Relaxed structures: ZrTiNbN3

Films of ZrTiNbN3 with (110) faces were cut to different thicknesses. Each has the bulk's composition, and bare surfaces. The in-plane lattice was held at the bulk's, and all atoms relaxed.

ZrTiNbN3 (I4mm), relaxed in r2SCAN (VASP):
{"group": "I4mm", "cell": {"a": 3.13, "c": 13.354}, "sites": [["N", "2a", 0, 0, 0.1647], ["N", "2a", 0, 0, 0.5019], ["N", "2a", 0, 0, 0.8342], ["Nb", "2a", 0, 0, 0.3427], ["Ti", "2a", 0, 0, 0.9916], ["Zr", "2a", 0, 0, 0.6649]]}

The (110) surface of ZrTiNbN3 (I4mm), 4.4 Å film, relaxed in r2SCAN (VASP):
12
Lattice="7.0334 0.0122 0 -1.4005 4.1996 0 0 0 15.1983" pbc="T T F"
N 1.366 2.789 6.327
Zr 3.507 3.503 6.494
N 5.619 4.207 6.475
N 4.277 1.426 6.564
Nb 2.03 0.677 6.657
Ti -0.6 2.133 6.656
Ti 0.1 0.033 8.542
Nb 1.33 2.777 8.541
N 3.577 3.526 8.634
Zr 4.207 1.403 8.704
N 6.319 2.107 8.723
N 2.066 0.689 8.872

The (110) surface of ZrTiNbN3 (I4mm), 4.4 Å film, relaxed in PBEsol (VASP):
12
Lattice="6.9502 0.0004 0 -1.3909 4.1709 0 0 0 15.1983" pbc="T T F"
N 1.329 2.761 6.38
N 0.001 0 6.497
N 4.228 1.41 6.539
Zr 3.464 3.473 6.501
Nb 2.03 0.677 6.64
Ti -0.629 2.108 6.65
Ti 0.066 0.022 8.548
Nb 1.335 2.762 8.558
Zr 4.159 1.387 8.697
N -0.694 2.086 8.701
N 3.533 3.496 8.66
N 2.025 0.675 8.819

The (110) surface of ZrTiNbN3 (I4mm), 6.6 Å film, relaxed in r2SCAN (VASP):
18
Lattice="7.0334 0.0122 0 -1.4005 4.1996 0 0 0 17.3967" pbc="T T F"
N 4.252 1.418 6.391
N 1.359 2.787 6.36
N 0.007 0.002 6.478
Zr 3.54 3.514 6.539
Nb 2.013 0.671 6.694
Ti -0.607 2.131 6.708
Ti 0.006 0.002 8.698
N 2.021 0.674 8.698
Zr 4.2 1.4 8.698
N -0.687 2.104 8.698
Nb 1.427 2.809 8.698
N 3.601 3.534 8.698
Nb 2.013 0.671 10.703
Ti -0.607 2.131 10.689
N 0.007 0.002 10.919
Zr 3.54 3.514 10.858
N 4.252 1.418 11.005
N 1.359 2.787 11.036

The (110) surface of ZrTiNbN3 (I4mm), 6.6 Å film, relaxed in PBEsol (VASP):
18
Lattice="6.9502 0.0004 0 -1.3909 4.1709 0 0 0 17.3967" pbc="T T F"
N 4.198 1.4 6.387
N 1.334 2.762 6.386
N 0.016 0.005 6.49
Zr 3.493 3.482 6.554
Nb 2.01 0.67 6.7
Ti -0.626 2.108 6.718
Ti 0.002 0.001 8.698
N 2.003 0.668 8.698
Zr 4.162 1.388 8.698
N -0.677 2.092 8.698
Nb 1.393 2.782 8.698
N 3.538 3.497 8.698
Nb 2.01 0.67 10.696
Ti -0.626 2.108 10.679
Zr 3.493 3.482 10.843
N 0.016 0.005 10.907
N 4.198 1.4 11.01
N 1.334 2.762 11.011

The (110) surface of ZrTiNbN3 (I4mm), 8.8 Å film, relaxed in r2SCAN (VASP):
24
Lattice="7.0334 0.0122 0 -1.4005 4.1996 0 0 0 19.595" pbc="T T F"
N 1.344 2.782 6.251
N 4.292 1.431 6.398
N 0.001 0 6.512
Zr 3.514 3.505 6.492
Nb 2.029 0.677 6.654
Ti -0.601 2.133 6.672
Nb 1.349 2.783 8.55
N 3.571 3.524 8.627
Ti 0.109 0.036 8.7
Zr 4.179 1.394 8.687
N 6.313 2.105 8.701
N 2.064 0.688 8.805
N 1.364 2.788 10.79
Ti -0.591 2.136 10.895
Zr 3.478 3.493 10.908
N 5.613 4.205 10.894
Nb 2.05 0.683 11.045
N 4.271 1.424 10.968
Ti 0.099 0.033 12.923
Nb 1.329 2.777 12.941
Zr 4.215 1.405 13.104
N -0.699 2.1 13.083
N 3.592 3.531 13.197
N 2.044 0.682 13.344

The (110) surface of ZrTiNbN3 (I4mm), 8.8 Å film, relaxed in PBEsol (VASP):
24
Lattice="6.9502 0.0004 0 -1.3909 4.1709 0 0 0 19.595" pbc="T T F"
N 1.321 2.758 6.318
N 4.225 1.409 6.408
N 0.019 0.006 6.549
Zr 3.47 3.475 6.517
Nb 2.02 0.674 6.681
Ti -0.617 2.111 6.699
Nb 1.352 2.768 8.6
N 3.519 3.491 8.636
Ti 0.048 0.016 8.741
Zr 4.157 1.386 8.708
N -0.692 2.087 8.702
N 2.025 0.675 8.773
N 1.329 2.761 10.822
N 0.004 0.001 10.893
Ti -0.647 2.102 10.854
Zr 3.461 3.472 10.887
Nb 2.047 0.683 10.995
N 4.215 1.406 10.959
Ti 0.078 0.026 12.896
Nb 1.324 2.759 12.914
N -0.677 2.092 13.046
Zr 4.165 1.389 13.078
N 3.529 3.494 13.187
N 2.017 0.673 13.277
